Computed properties of Sc2TaNbRu2Fe2 (P4mm)

This crystal was derived from ScTaRuFe (P4mm; itself made from TiFe by substitution) by making a 1 + 1 superlattice of Ta and Nb (110) planes.

How was it computed?
Quantum ESPRESSO relaxed the cell in PBEsol, with GBRV 1.5 ultrasoft PBEsol pseudopotentials, cutoffs of 50 Ry for the orbitals and 400 Ry for the density, and Gaussian smearing of 0.1 eV. That geometry also served for r2SCAN (VASP). A copy was also relaxed with the machine-learned potential SevenNet-l3i5.

Computing times, on virtual CPUs of a shared server
Method | k-points | One run
PBEsol (Quantum ESPRESSO) | 9×9×6 | 2.9 min on 16 CPUs
r2SCAN (VASP) | 9×9×6 | not given
SevenNet-l3i5 | n/a | under 1 s on 1 CPU
One run is the wall time to compute the 8-atom cell from scratch, at fixed geometry with those k-points, plus any analysis of its bands, orbitals and charges, which differs between methods.

The density of states is a broadened average over interpolated bands, and can be 20% or more from the value at the Fermi level itself. The spins were started parallel, and another order may lie lower.

Where are the atoms?
The crystal is tetragonal (P4mm). Its primitive cell in fractional coordinates:
a, b, c = 4.372, 4.372, 6.239 Å; α, β, γ = 90°, 90°, 90°
Sc 0 0 0.9961
Sc 0.5 0.5 0.995
Fe 0.5 0 0.7334
Fe 0 0.5 0.7334
Ru 0.5 0 0.2618
Ru 0 0.5 0.2618
Nb 0 0 0.5102
Ta 0.5 0.5 0.5083

What does the calculation predict?
Property | Method and value
Formation energy (eV/atom) | PBEsol gives −0.369, SevenNet-l3i5 gives −0.356
Spin moment per atom (μB) | PBEsol gives 0.02, r2SCAN gives 0.07
Volume per atom (Å³) | PBEsol gives 14.91, SevenNet-l3i5 gives 15.54
Bulk modulus (GPa) | SevenNet-l3i5 gives 142
Density of states within 0.4 eV of E_F (states/eV per atom) | PBEsol gives 0.47, r2SCAN gives 0.41

It has no band gap in PBEsol.

What is known of its stability?
At 0 K, SevenNet-l3i5 finds no imaginary vibration in a supercell of 64 atoms.